Relaxed structures: Ga2S3

Biaxial strain was applied to Ga2S3 in the (001) plane. Positive strain is tensile. The atoms and the rest of the lattice relaxed, so that the only stress is the imposed one.

Ga2S3 (Imm2), relaxed in SCAN+rVV10 (VASP):
{"group": "Imm2", "cell": {"a": 3.654, "b": 11.001, "c": 5.302}, "sites": [["Ga", "4d", 0, 0.1594, 0.9999], ["S", "2a", 0, 0, 0.2502], ["S", "4d", 0, 0.3373, 0.2311]]}

Ga2S3 (Imm2), -0.5% biaxial strain in the (001) plane, relaxed in r2SCAN (VASP):
{"group": "Imm2", "cell": {"a": 3.656, "b": 11.069, "c": 5.373}, "sites": [["Ga", "4d", 0, 0.3407, 0.0004], ["S", "2b", 0, 0.5, 0.7552], ["S", "4d", 0, 0.1649, 0.7659]]}

Ga2S3 (Imm2), -0.5% biaxial strain in the (001) plane, relaxed in PBEsol (Quantum ESPRESSO):
{"group": "Imm2", "cell": {"a": 3.629, "b": 10.958, "c": 5.301}, "sites": [["Ga", "4d", 0, 0.3407, 0.0006], ["S", "2b", 0, 0.5, 0.2548], ["S", "4d", 0, 0.1606, 0.228]]}

Ga2S3 (Imm2), -0.5% biaxial strain in the (001) plane, relaxed in LDA (GPAW):
{"group": "Imm2", "cell": {"a": 3.609, "b": 10.853, "c": 5.225}, "sites": [["Ga", "4d", 0, 0.1593, 0.0009], ["S", "2a", 0, 0, 0.2647], ["S", "4d", 0, 0.3431, 0.2229]]}

Ga2S3 (Imm2), -0.5% biaxial strain in the (001) plane, relaxed in SCAN+rVV10 (VASP):
{"group": "Imm2", "cell": {"a": 3.635, "b": 10.946, "c": 5.336}, "sites": [["Ga", "4d", 0, 0.1595, 0.9997], ["S", "2a", 0, 0, 0.2499], ["S", "4d", 0, 0.3378, 0.2314]]}

Ga2S3 (Imm2), +0.5% biaxial strain in the (001) plane, relaxed in r2SCAN (VASP):
{"group": "Imm2", "cell": {"a": 3.692, "b": 11.18, "c": 5.326}, "sites": [["Ga", "4d", 0, 0.3411, 0.9995], ["S", "2b", 0, 0.5, 0.2444], ["S", "4d", 0, 0.1663, 0.2344]]}

Ga2S3 (Imm2), +0.5% biaxial strain in the (001) plane, relaxed in PBEsol (Quantum ESPRESSO):
{"group": "Imm2", "cell": {"a": 3.665, "b": 11.068, "c": 5.255}, "sites": [["Ga", "4d", 0, 0.1589, 0.0006], ["S", "2a", 0, 0, 0.2544], ["S", "4d", 0, 0.3379, 0.2283]]}

Ga2S3 (Imm2), +0.5% biaxial strain in the (001) plane, relaxed in LDA (GPAW):
{"group": "Imm2", "cell": {"a": 3.646, "b": 10.962, "c": 5.175}, "sites": [["Ga", "4d", 0, 0.1588, 0.0008], ["S", "2a", 0, 0, 0.2647], ["S", "4d", 0, 0.3416, 0.2229]]}

Ga2S3 (Imm2), +0.5% biaxial strain in the (001) plane, relaxed in SCAN+rVV10 (VASP):
{"group": "Imm2", "cell": {"a": 3.672, "b": 11.056, "c": 5.269}, "sites": [["Ga", "4d", 0, 0.3412, 0.9998], ["S", "2b", 0, 0.5, 0.2513], ["S", "4d", 0, 0.1635, 0.2306]]}

Ga2S3 (Imm2), +1% biaxial strain in the (001) plane, relaxed in r2SCAN (VASP):
{"group": "Imm2", "cell": {"a": 3.711, "b": 11.235, "c": 5.304}, "sites": [["Ga", "4d", 0, 0.1588, 0.9995], ["S", "2a", 0, 0, 0.2439], ["S", "4d", 0, 0.333, 0.2346]]}

Ga2S3 (Imm2), +1% biaxial strain in the (001) plane, relaxed in PBEsol (Quantum ESPRESSO):
{"group": "Imm2", "cell": {"a": 3.684, "b": 11.123, "c": 5.231}, "sites": [["Ga", "4d", 0, 0.3413, 0.9995], ["S", "2b", 0, 0.5, 0.7457], ["S", "4d", 0, 0.1628, 0.7716]]}

Ga2S3 (Imm2), +1% biaxial strain in the (001) plane, relaxed in LDA (GPAW):
{"group": "Imm2", "cell": {"a": 3.664, "b": 11.017, "c": 5.15}, "sites": [["Ga", "4d", 0, 0.1586, 0.0008], ["S", "2a", 0, 0, 0.2647], ["S", "4d", 0, 0.3409, 0.2229]]}

Ga2S3 (Imm2), +1% biaxial strain in the (001) plane, relaxed in SCAN+rVV10 (VASP):
{"group": "Imm2", "cell": {"a": 3.69, "b": 11.111, "c": 5.232}, "sites": [["Ga", "4d", 0, 0.3423, 0.9993], ["S", "2b", 0, 0.5, 0.2529], ["S", "4d", 0, 0.1645, 0.2302]]}

Ga2S3 (Imm2), +1% biaxial strain in the (001) plane, other dimensions held, relaxed in r2SCAN (VASP):
{"group": "Imm2", "cell": {"a": 3.711, "b": 11.235, "c": 5.349}, "sites": [["Ga", "4d", 0, 0.341, 0.9992], ["S", "2b", 0, 0.5, 0.2412], ["S", "4d", 0, 0.1676, 0.2362]]}

Ga2S3 (Imm2), +1% biaxial strain in the (001) plane, other dimensions held, relaxed in PBEsol (Quantum ESPRESSO):
{"group": "Imm2", "cell": {"a": 3.684, "b": 11.123, "c": 5.279}, "sites": [["Ga", "4d", 0, 0.1589, 0.9997], ["S", "2a", 0, 0, 0.7487], ["S", "4d", 0, 0.3366, 0.7699]]}

Ga2S3 (Imm2), +1% biaxial strain in the (001) plane, other dimensions held, relaxed in LDA (GPAW):
{"group": "Imm2", "cell": {"a": 3.664, "b": 11.017, "c": 5.201}, "sites": [["Ga", "4d", 0, 0.3411, 0.0005], ["S", "2b", 0, 0.5, 0.2614], ["S", "4d", 0, 0.1597, 0.2248]]}

Ga2S3 (Imm2), +1% biaxial strain in the (001) plane, other dimensions held, relaxed in SCAN+rVV10 (VASP):
{"group": "Imm2", "cell": {"a": 3.69, "b": 11.111, "c": 5.305}, "sites": [["Ga", "4d", 0, 0.3416, 0.999], ["S", "2b", 0, 0.5, 0.2482], ["S", "4d", 0, 0.1651, 0.2329]]}
